Crystal record: CaCd2O3 (Cmmm)

This crystal was built from CaCu2O3 (Cmmm) by replacing Cu by Cd.

Our DFT code relaxed the cell in r2SCAN, with our DFT code's soft PAW datasets, plane waves to 500 eV, Gaussian smearing of 0.1 eV. A copy was also relaxed with the hybrid HSE06 (our DFT code), PBEsol (our DFT code) and the machine-learned potential MACE-MPA-0.

Computing times, on virtual CPUs of a shared AMD EPYC server
Method | k-points | One run
r2SCAN (our DFT code) | 11×11×12 | 1.8 min on 1 CPU
r2SCAN (VASP) | 11×11×12 | not given
PBEsol (our DFT code) | 11×11×12 | 53 s on 1 CPU
r2SCAN+rVV10 (our DFT code) | 11×11×12 | 68 s on 1 CPU
HSE06 (our DFT code) | 9×9×10 | 2 min on 8 CPUs
HSE06 (VASP) | 6×6×7 | not given
MACE-MPA-0 | n/a | under 1 s on 1 CPU
One run is the wall time to compute the 6-atom cell from scratch, at fixed geometry with those k-points, plus any analysis of its bands, orbitals and charges, which differs between methods.

A machine-learned potential finds that this structure, once disturbed, distorts and gains at least 271 meV per atom. The density of states is a broadened average over interpolated bands, and can be 20% or more from the value at the Fermi level itself.

Orthorhombic, Cmmm (No. 65), with a = 4.509 Å, b = 12.252 Å, c = 3.246 Å
O 2c (0, 1/2, 1/2), 4j (0, 0.1518, 1/2)
Ca 2a (0, 0, 0)
Cd 4j (0, 0.3294, 1/2)

Property | r2SCAN | HSE06 | PBEsol | MACE-MPA-0
Band gap (eV) | 0.12 | 0.93 | 0.00 | n/a
Formation energy (eV/atom) | −1.580 | −1.376 | −1.427 | n/a
Volume per atom (Å³) | 14.94 | 15.19 | 14.79 | 15.37
Density of states at E_F (states/eV per atom) | n/a | n/a | 0.12 | n/a
Highest phonon at Γ (cm⁻¹) | n/a | n/a | 627 | 548

At 0 K, PBEsol finds it unstable against strain.